La2ScFeO6 (P-6m2)

This crystal was built from La2ScAlO6 (P-6m2; itself made from YAlO3 by substitution) by replacing Al by Fe.

Method
Structure relaxed by PBE in a DFT program. Also run on that structure: the hybrid HSE06. Relaxed separately: the machine-learned potential SevenNet-0.

Computing times, on virtual CPUs of a shared Intel Xeon (Granite Rapids) server
Method | k-points | One run
PBE | 10×10×3 | 1.8 min on 2 CPUs
HSE06 | 5×5×2 | 2.2 min on 4 CPUs
SevenNet-0 | n/a | under 1 s on 1 CPU
One run is the wall time to compute the 10-atom cell from scratch, at fixed geometry with those k-points, plus any analysis of its bands, orbitals and charges, which differs between methods.

The density of states is a broadened average over interpolated bands, and can be 20% or more from the value at the Fermi level itself. PBE often misses the gap of magnetic compounds like this one. Bulk La2ScFeO6 was computed with parallel spins. At its relaxed geometry under PBE, the lower of two antiparallel starts ends about 220 meV per magnetic atom lower, so the moment, gap and stability given are not the ground state's.

Properties
Property | Method and value
Formation energy (eV/atom) | PBE gives −2.861
Spin moment per atom (μB) | PBE gives 0.43, HSE06 gives 0.50
Volume per atom (Å³) | PBE gives 14.83, SevenNet-0 gives 14.97
Bulk modulus (GPa) | SevenNet-0 gives 138
Density of states at E_F (states/eV per atom) | PBE gives 0.27

It has no band gap in PBE, and the states at the Fermi level are mainly Fe d and O p.

Stability
At 0 K, SevenNet-0 finds it unstable, with imaginary vibration in a supercell of 40 atoms (down to 90i cm⁻¹).

Structure
The crystal is hexagonal (P-6m2). Its primitive cell in fractional coordinates:
a, b, c = 3.815, 3.815, 11.767 Å; α, β, γ = 90°, 90°, 120°
O 0.3333 0.6667 0.6562
O 0 0 0.1724
O 0 0 0.8276
O 0.3333 0.6667 0.3438
O 0.6667 0.3333 0.5
O 0.6667 0.3333 0
Fe 0.3333 0.6667 0.5
Sc 0 0 0
La 0.6667 0.3333 0.7394
La 0.6667 0.3333 0.2606